Relaxed structures: Sn3Si8Ge

One point defect at a time was put into Sn3Si8Ge: Ge-on-Si antisite (next to 1 Ge, 2 Si and 1 Sn); Si vacancy (next to 1 Ge and 3 Sn). The perfect cell has 36 atoms. Its lattice was held, and the atoms relaxed.

A neutral Ge-on-Si antisite (next to 1 Ge, 2 Si and 1 Sn) in Sn3Si8Ge (P31m), 36-atom cell, relaxed in r2SCAN (VASP):
36
Lattice="-6.0587 -3.498 -6.7075 0 -6.996 6.7075 -6.0587 3.498 6.7075" pbc="T T T"
Si -6.059 -3.458 -6.396
Sn -6.059 -3.485 -3.79
Si -6.059 -5.83 -2.844
Si -8.078 -2.332 -2.786
Si -4.04 -2.332 -2.786
Ge -6.059 -5.83 -0.429
Si -8.078 -2.332 -0.423
Si -4.039 -2.332 -0.423
Si -8.108 -7.014 0.311
Si -4.009 -7.014 0.311
Si -10.057 -3.515 0.311
Si -6.059 -3.457 0.316
Si -2.06 -3.515 0.311
Si -8.115 -0.026 0.312
Si -4.002 -0.026 0.312
Sn -8.091 -7.004 2.915
Sn -4.026 -7.004 2.915
Sn -10.089 -3.506 2.914
Sn -6.059 -3.484 2.924
Sn -2.029 -3.506 2.914
Sn -8.091 -0.004 2.915
Sn -4.027 -0.004 2.915
Si -10.091 -5.826 3.928
Si -6.059 -5.835 3.857
Si -2.027 -5.826 3.928
Si -8.084 -2.329 3.914
Si -4.034 -2.329 3.914
Si -6.059 1.157 3.87
Ge -6.059 -5.864 6.268
Si -10.095 -5.828 6.287
Si -2.022 -5.828 6.287
Si -8.109 -2.315 6.271
Si -4.008 -2.315 6.271
Ge -6.059 1.162 6.282
Ge -6.059 -3.455 7.027
Sn -6.059 -3.486 9.666

A neutral Ge-on-Si antisite (next to 1 Ge, 2 Si and 1 Sn) in Sn3Si8Ge (P31m), 36-atom cell, relaxed in PBEsol (VASP):
36
Lattice="-6.043 -3.4889 -6.6894 0 -6.9779 6.6894 -6.043 3.4889 6.6894" pbc="T T T"
Si -6.043 -3.449 -6.382
Sn -6.043 -3.476 -3.786
Si -6.043 -5.815 -2.835
Si -8.057 -2.326 -2.776
Si -4.029 -2.326 -2.776
Ge -6.043 -5.815 -0.422
Si -8.057 -2.327 -0.417
Si -4.029 -2.327 -0.417
Si -8.087 -6.996 0.308
Si -3.999 -6.996 0.308
Si -10.03 -3.507 0.307
Si -2.056 -3.507 0.307
Si -6.043 -3.449 0.312
Si -8.094 -0.026 0.308
Si -3.992 -0.026 0.308
Sn -8.071 -6.986 2.902
Sn -4.015 -6.986 2.902
Sn -10.062 -3.497 2.901
Sn -6.043 -3.475 2.911
Sn -2.024 -3.497 2.901
Sn -8.07 -0.004 2.901
Sn -4.016 -0.004 2.901
Si -6.043 -5.82 3.849
Si -10.063 -5.81 3.921
Si -2.023 -5.81 3.921
Si -8.063 -2.323 3.906
Si -4.023 -2.323 3.906
Si -6.043 1.154 3.862
Si -10.069 -5.812 6.276
Ge -6.043 -5.848 6.256
Si -2.017 -5.812 6.276
Si -8.089 -2.309 6.259
Si -3.997 -2.309 6.259
Ge -6.043 1.158 6.27
Ge -6.043 -3.445 7.006
Sn -6.043 -3.476 9.638

A neutral Si vacancy (next to 1 Ge and 3 Sn) in Sn3Si8Ge (P31m), 36-atom cell, relaxed in r2SCAN (VASP):
{"group": "R3m", "cell": {"a": 12.117, "c": 20.123}, "sites": [["Ge", "3a", 0, 0, 0.1419], ["Ge", "3a", 0, 0, 0.4675], ["Ge", "3a", 0, 0, 0.7988], ["Si", "3a", 0, 0, 0.5868], ["Si", "3a", 0, 0, 0.9186], ["Si", "9b", 0.22, 0.4401, 0.4295], ["Si", "9b", 0.2214, 0.4428, 0.0943], ["Si", "9b", 0.2222, 0.1111, 0.0965], ["Si", "18c", 0.0006, 0.3347, 0.7981], ["Si", "18c", 0.008, 0.3402, 0.916], ["Sn", "9b", 0.1897, 0.0948, 0.2963], ["Sn", "9b", 0.221, 0.4421, 0.2997], ["Sn", "9b", 0.2218, 0.4436, 0.6336]]}

A neutral Si vacancy (next to 1 Ge and 3 Sn) in Sn3Si8Ge (P31m), 36-atom cell, relaxed in PBEsol (VASP):
{"group": "R3m", "cell": {"a": 12.086, "c": 20.068}, "sites": [["Ge", "3a", 0, 0, 0.1447], ["Ge", "3a", 0, 0, 0.4668], ["Ge", "3a", 0, 0, 0.7986], ["Si", "3a", 0, 0, 0.5864], ["Si", "3a", 0, 0, 0.9187], ["Si", "9b", 0.2202, 0.4403, 0.4295], ["Si", "9b", 0.2215, 0.4431, 0.0933], ["Si", "9b", 0.2219, 0.111, 0.0975], ["Si", "18c", 0, 0.3346, 0.7979], ["Si", "18c", 0.0087, 0.34, 0.9162], ["Sn", "9b", 0.1852, 0.0926, 0.2949], ["Sn", "9b", 0.2209, 0.4418, 0.2997], ["Sn", "9b", 0.2219, 0.4438, 0.6343]]}
